Relaxed structures: Ru2Al3

The amount of Li in Ru2Al3 was varied, by putting it in place of one Ru atom in cells of 45, 25 and 10 atoms. In each cell the atoms and the lattice relaxed.

Ru2Al3 (I4/mmm), relaxed in vdW-DF3-opt1 (Quantum ESPRESSO):
{"group": "I4/mmm", "cell": {"a": 3.088, "c": 14.333}, "sites": [["Al", "2a", 0, 0, 0], ["Al", "4e", 0, 0, 0.1937], ["Ru", "4e", 0, 0, 0.3944]]}

Ru2Al3 (I4/mmm), relaxed in HSE12 (our DFT code):
{"group": "I4/mmm", "cell": {"a": 3.059, "c": 14.252}, "sites": [["Al", "2a", 0, 0, 0], ["Al", "4e", 0, 0, 0.1928], ["Ru", "4e", 0, 0, 0.3939]]}

Li substituting for Ru in Ru2Al3 (I4/mmm), 5.56% Li, relaxed in r2SCAN (our DFT code):
{"group": "I4mm", "cell": {"a": 9.23, "c": 14.338}, "sites": [["Al", "2a", 0, 0, 0.188], ["Al", "2a", 0, 0, 0.8069], ["Al", "2a", 0, 0, 0.9984], ["Al", "8c", 0.1662, 0.1662, 0.6936], ["Al", "8c", 0.1674, 0.1674, 0.3051], ["Al", "8c", 0.1739, 0.1739, 0.5024], ["Al", "8d", 0, 0.3319, 0], ["Al", "8d", 0, 0.3331, 0.1938], ["Al", "8d", 0, 0.3347, 0.8062], ["Li", "2a", 0, 0, 0.4056], ["Ru", "2a", 0, 0, 0.6016], ["Ru", "8c", 0.1662, 0.1662, 0.1059], ["Ru", "8c", 0.1669, 0.1669, 0.8933], ["Ru", "8d", 0, 0.3293, 0.3945], ["Ru", "8d", 0, 0.3331, 0.6052]]}

Li substituting for Ru in Ru2Al3 (I4/mmm), 5.56% Li, relaxed in PBEsol (our DFT code):
{"group": "I4mm", "cell": {"a": 9.219, "c": 14.31}, "sites": [["Al", "2a", 0, 0, 0.1879], ["Al", "2a", 0, 0, 0.807], ["Al", "2a", 0, 0, 0.9983], ["Al", "8c", 0.1663, 0.1663, 0.6936], ["Al", "8c", 0.1669, 0.1669, 0.3053], ["Al", "8c", 0.1734, 0.1734, 0.5023], ["Al", "8d", 0, 0.3321, 0], ["Al", "8d", 0, 0.3331, 0.1936], ["Al", "8d", 0, 0.3347, 0.8063], ["Li", "2a", 0, 0, 0.4056], ["Ru", "2a", 0, 0, 0.6018], ["Ru", "8c", 0.1662, 0.1662, 0.1056], ["Ru", "8c", 0.167, 0.167, 0.8935], ["Ru", "8d", 0, 0.3294, 0.3948], ["Ru", "8d", 0, 0.3331, 0.605]]}

Li substituting for Ru in Ru2Al3 (I4/mmm), 5.56% Li, relaxed in r2SCAN+rVV10 (our DFT code):
{"group": "I4mm", "cell": {"a": 9.213, "c": 14.309}, "sites": [["Al", "2a", 0, 0, 0.1881], ["Al", "2a", 0, 0, 0.8067], ["Al", "2a", 0, 0, 0.9983], ["Al", "8c", 0.1663, 0.1663, 0.6937], ["Al", "8c", 0.1671, 0.1671, 0.3051], ["Al", "8c", 0.1737, 0.1737, 0.5024], ["Al", "8d", 0, 0.3319, 0], ["Al", "8d", 0, 0.333, 0.1939], ["Al", "8d", 0, 0.3347, 0.8061], ["Li", "2a", 0, 0, 0.4056], ["Ru", "2a", 0, 0, 0.6016], ["Ru", "8c", 0.1662, 0.1662, 0.1057], ["Ru", "8c", 0.167, 0.167, 0.8933], ["Ru", "8d", 0, 0.3294, 0.3946], ["Ru", "8d", 0, 0.3331, 0.6051]]}

Li substituting for Ru in Ru2Al3 (I4/mmm), 5.56% Li, relaxed in HSE06 (our DFT code):
{"group": "I4mm", "cell": {"a": 9.195, "c": 14.343}, "sites": [["Al", "2a", 0, 0, 0.1857], ["Al", "2a", 0, 0, 0.8083], ["Al", "2a", 0, 0, 0.9984], ["Al", "8c", 0.1656, 0.1656, 0.6925], ["Al", "8c", 0.1687, 0.1687, 0.3056], ["Al", "8c", 0.1745, 0.1745, 0.5026], ["Al", "8d", 0, 0.3318, 0.0002], ["Al", "8d", 0, 0.3334, 0.1931], ["Al", "8d", 0, 0.3345, 0.8072], ["Li", "2a", 0, 0, 0.4059], ["Ru", "2a", 0, 0, 0.6013], ["Ru", "8c", 0.1664, 0.1664, 0.1063], ["Ru", "8c", 0.1669, 0.1669, 0.8935], ["Ru", "8d", 0, 0.3291, 0.394], ["Ru", "8d", 0, 0.3331, 0.6052]]}

Li substituting for Ru in Ru2Al3 (I4/mmm), 5.56% Li, relaxed in HSE12 (our DFT code):
{"group": "I4mm", "cell": {"a": 9.177, "c": 14.327}, "sites": [["Al", "2a", 0, 0, 0.185], ["Al", "2a", 0, 0, 0.8085], ["Al", "2a", 0, 0, 0.9983], ["Al", "8c", 0.1654, 0.1654, 0.6923], ["Al", "8c", 0.1693, 0.1693, 0.3056], ["Al", "8c", 0.1747, 0.1747, 0.5027], ["Al", "8d", 0, 0.3317, 0.0003], ["Al", "8d", 0, 0.3335, 0.193], ["Al", "8d", 0, 0.3344, 0.8073], ["Li", "2a", 0, 0, 0.406], ["Ru", "2a", 0, 0, 0.6011], ["Ru", "8c", 0.1665, 0.1665, 0.1064], ["Ru", "8c", 0.1669, 0.1669, 0.8936], ["Ru", "8d", 0, 0.3291, 0.3939], ["Ru", "8d", 0, 0.3331, 0.6052]]}

Li substituting for Ru in Ru2Al3 (I4/mmm), 10% Li, relaxed in r2SCAN (our DFT code):
{"group": "I4", "cell": {"a": 6.874, "c": 14.4}, "sites": [["Al", "2a", 0, 0, 0.6124], ["Al", "2a", 0, 0, 0.8008], ["Al", "2a", 0, 0, 0.9935], ["Al", "8c", 0.101, 0.3008, 0.4949], ["Al", "8c", 0.101, 0.3008, 0.1063], ["Al", "8c", 0.1037, 0.3097, 0.2979], ["Li", "2a", 0, 0, 0.3959], ["Ru", "2a", 0, 0, 0.1964], ["Ru", "8c", 0.1021, 0.3007, 0.6954], ["Ru", "8c", 0.1031, 0.3022, 0.9058]]}

Li substituting for Ru in Ru2Al3 (I4/mmm), 10% Li, relaxed in PBEsol (our DFT code):
{"group": "I4", "cell": {"a": 6.867, "c": 14.366}, "sites": [["Al", "2a", 0, 0, 0.6125], ["Al", "2a", 0, 0, 0.8008], ["Al", "2a", 0, 0, 0.9933], ["Al", "8c", 0.1008, 0.2999, 0.4947], ["Al", "8c", 0.1009, 0.301, 0.1063], ["Al", "8c", 0.1035, 0.3087, 0.298], ["Li", "2a", 0, 0, 0.3958], ["Ru", "2a", 0, 0, 0.1963], ["Ru", "8c", 0.1021, 0.3008, 0.6957], ["Ru", "8c", 0.1028, 0.3022, 0.9056]]}

Li substituting for Ru in Ru2Al3 (I4/mmm), 10% Li, relaxed in r2SCAN+rVV10 (our DFT code):
{"group": "I4", "cell": {"a": 6.861, "c": 14.371}, "sites": [["Al", "2a", 0, 0, 0.6122], ["Al", "2a", 0, 0, 0.8008], ["Al", "2a", 0, 0, 0.9936], ["Al", "8c", 0.1009, 0.3003, 0.4949], ["Al", "8c", 0.1009, 0.3009, 0.1062], ["Al", "8c", 0.1035, 0.3093, 0.2979], ["Li", "2a", 0, 0, 0.3959], ["Ru", "2a", 0, 0, 0.1965], ["Ru", "8c", 0.102, 0.3007, 0.6955], ["Ru", "8c", 0.1029, 0.3022, 0.9057]]}

Li substituting for Ru in Ru2Al3 (I4/mmm), 10% Li, relaxed in HSE06 (our DFT code):
{"group": "I4", "cell": {"a": 6.846, "c": 14.425}, "sites": [["Al", "2a", 0, 0, 0.6142], ["Al", "2a", 0, 0, 0.8009], ["Al", "2a", 0, 0, 0.9922], ["Al", "8c", 0.1015, 0.3006, 0.1072], ["Al", "8c", 0.1016, 0.303, 0.4945], ["Al", "8c", 0.1042, 0.3111, 0.2973], ["Li", "2a", 0, 0, 0.3958], ["Ru", "2a", 0, 0, 0.196], ["Ru", "8c", 0.1022, 0.301, 0.6954], ["Ru", "8c", 0.1038, 0.3026, 0.9058]]}

Li substituting for Ru in Ru2Al3 (I4/mmm), 10% Li, relaxed in HSE12 (our DFT code):
{"group": "I4", "cell": {"a": 6.83, "c": 14.42}, "sites": [["Al", "2a", 0, 0, 0.6148], ["Al", "2a", 0, 0, 0.801], ["Al", "2a", 0, 0, 0.9919], ["Al", "8c", 0.1017, 0.3005, 0.1074], ["Al", "8c", 0.102, 0.3044, 0.4947], ["Al", "8c", 0.1044, 0.3118, 0.2971], ["Li", "2a", 0, 0, 0.3959], ["Ru", "2a", 0, 0, 0.1957], ["Ru", "8c", 0.1024, 0.3011, 0.6953], ["Ru", "8c", 0.1043, 0.3028, 0.9058]]}

Li substituting for Ru in Ru2Al3 (I4/mmm), 25% Li, relaxed in r2SCAN (our DFT code):
10
Lattice="-3.0657 -3.0657 0 3.0675 -3.0675 0 1.5328 1.5328 7.3039" pbc="T T T"
Al 0.001 -3.067 0.044
Al 0 0 0.056
Ru -1.533 -1.533 1.482
Ru 1.534 -1.534 1.502
Al 0.001 -3.067 2.752
Al 0 0 2.818
Al -1.533 -1.533 4.457
Al 1.534 -1.534 4.469
Ru 0 0 5.755
Li 0.001 -3.067 5.881

Li substituting for Ru in Ru2Al3 (I4/mmm), 25% Li, relaxed in PBEsol (our DFT code):
10
Lattice="-3.0643 -3.0643 0 3.0657 -3.0657 0 1.5322 1.5322 7.2828" pbc="T T T"
Al 0.001 -3.065 0.04
Al 0 0 0.05
Ru -1.532 -1.532 1.475
Ru 1.533 -1.533 1.496
Al 0.001 -3.065 2.746
Al 0 0 2.807
Al -1.532 -1.532 4.448
Al 1.533 -1.533 4.459
Ru 0 0 5.745
Li 0.001 -3.065 5.863

Li substituting for Ru in Ru2Al3 (I4/mmm), 25% Li, relaxed in vdW-DF3-opt1 (Quantum ESPRESSO):
10
Lattice="-3.08 -3.08 0 3.0821 -3.0821 0 1.54 1.54 7.3196" pbc="T T T"
Al 0.001 -3.081 0.042
Al 0 0 0.049
Ru -1.54 -1.54 1.486
Ru 1.541 -1.541 1.499
Al 0.001 -3.081 2.762
Al 0 0 2.816
Al -1.54 -1.54 4.471
Al 1.541 -1.541 4.485
Ru 0 0 5.773
Li 0.001 -3.081 5.894

Li substituting for Ru in Ru2Al3 (I4/mmm), 25% Li, relaxed in r2SCAN+rVV10 (our DFT code):
10
Lattice="-3.0604 -3.0604 0 3.0622 -3.0622 0 1.5302 1.5302 7.2892" pbc="T T T"
Al 0.001 -3.061 0.042
Al 0 0 0.053
Ru -1.53 -1.53 1.479
Ru 1.531 -1.531 1.498
Al 0.001 -3.061 2.749
Al 0 0 2.813
Al -1.53 -1.53 4.448
Al 1.531 -1.531 4.46
Ru 0 0 5.746
Li 0.001 -3.061 5.869

Li substituting for Ru in Ru2Al3 (I4/mmm), 25% Li, relaxed in HSE06 (our DFT code):
10
Lattice="-3.0529 -3.0529 0 3.0564 -3.0564 0 1.5265 1.5265 7.3175" pbc="T T T"
Al 0.002 -3.055 0.049
Al 0 0 0.063
Ru -1.526 -1.526 1.481
Ru 1.528 -1.528 1.504
Al 0.002 -3.055 2.742
Al 0 0 2.809
Al -1.526 -1.526 4.475
Al 1.528 -1.528 4.49
Ru 0 0 5.759
Li 0.002 -3.055 5.899

Li substituting for Ru in Ru2Al3 (I4/mmm), 25% Li, relaxed in HSE12 (our DFT code):
10
Lattice="-3.0462 -3.0462 0 3.0499 -3.0499 0 1.5231 1.5231 7.3117" pbc="T T T"
Al 0.002 -3.048 0.051
Al 0 0 0.065
Ru -1.523 -1.523 1.479
Ru 1.525 -1.525 1.503
Al 0.002 -3.048 2.736
Al 0 0 2.806
Al -1.523 -1.523 4.472
Al 1.525 -1.525 4.487
Ru 0 0 5.752
Li 0.002 -3.048 5.895

Li substituting for Ru in Ru2Al3 (I4/mmm), 25% Li, relaxed in LDA (SIESTA):
10
Lattice="-3.051 -3.051 0 3.0528 -3.0528 0 1.5255 1.5255 7.2039" pbc="T T T"
Al 0.001 -3.052 0.037
Al 0 0 0.046
Ru -1.525 -1.525 1.468
Ru 1.526 -1.526 1.483
Al 0.001 -3.052 2.731
Al 0 0 2.792
Al -1.525 -1.525 4.386
Al 1.526 -1.526 4.399
Ru 0 0 5.682
Li 0.001 -3.052 5.791
